MgTi2Ir3 (P4/mmm)

This crystal was modelled from CaTi2Ir3 (P4/mmm) by replacing Ca by La, then replacing La by Mg.

Method
Structure relaxed by r2SCAN in our DFT code. Relaxed separately: the hybrid HSE06 (our DFT code), PBEsol (our DFT code) and the machine-learned potential SevenNet-l3i5.

Computing times, on virtual CPUs of a shared AMD EPYC server
Method | k-points | One run
r2SCAN (our DFT code) | 13×13×4 | 40 s on 1 CPU
PBEsol (our DFT code) | 13×13×4 | 27 s on 1 CPU
LAK (VASP) | 13×13×4 | not given
HSE06 (our DFT code) | 11×11×3 | 32 s on 4 CPUs
HISS (our DFT code) | 11×11×3 | 34 s on 4 CPUs
SevenNet-l3i5 | n/a | under 1 s on 1 CPU
PBEsol+DMFT (w2dynamics) | 14×14×4 | not given
One run is the wall time to compute the 6-atom cell from scratch, at fixed geometry with those k-points, plus any analysis of its bands, orbitals and charges, which differs between methods. DMFT's k-points and times are for primitive cells, which can have fewer atoms, and one run covers its bands and all the iterations of its loop.

HSE06 tends to make a metal's bands too wide and its moments too large, so a GGA is often nearer to measurement. The density of states is a broadened average over interpolated bands, and can be 20% or more from the value at the Fermi level itself.

Structure
The crystal is tetragonal (P4/mmm). Its primitive cell in POSCAR format:
MgTi2Ir3
1.0
2.9984 0 0
0 2.9984 0
0 0 10.0021
Mg Ti Ir
1 2 3
Direct
0 0 0
0 0 0.3288
0 0 0.6712
0.5 0.5 0.5
0.5 0.5 0.1794
0.5 0.5 0.8206

Properties
Property | r2SCAN | HSE06 | PBEsol | SevenNet-l3i5
Formation energy (eV/atom) | −0.857 | −0.939 | −0.750 | −0.849
Volume per atom (Å³) | 14.99 | 14.92 | 14.78 | 15.42
Bulk modulus (GPa) | n/a | 181 | 182 | 186
Density of states at E_F (states/eV per atom) | 0.52 | 0.37 | 0.56 | n/a
Shear modulus (GPa) | n/a | 103 | 91 | 61
Debye temperature from elasticity (K) | n/a | 379 | 357 | 297
Highest phonon at Γ (cm⁻¹) | 339 | n/a | 330 | 284

It has no band gap in r2SCAN, and the states at the Fermi level are mainly Ti d and Ir d. It has none in HSE06 or HISS either. Dynamical mean-field theory (PBEsol+DMFT in w2dynamics; U = 3.7 eV and J = 0.57 eV on Ti d) describes the paramagnet at 600 K. Such results depend on U and J. The paramagnet is a Fermi liquid. It has a mass enhancement of 1.1 and no large unscreened d moment.

Stability
At 0 K, r2SCAN finds no imaginary vibration at the zone centre, though SevenNet-l3i5 finds a vibration that is very soft or unstable.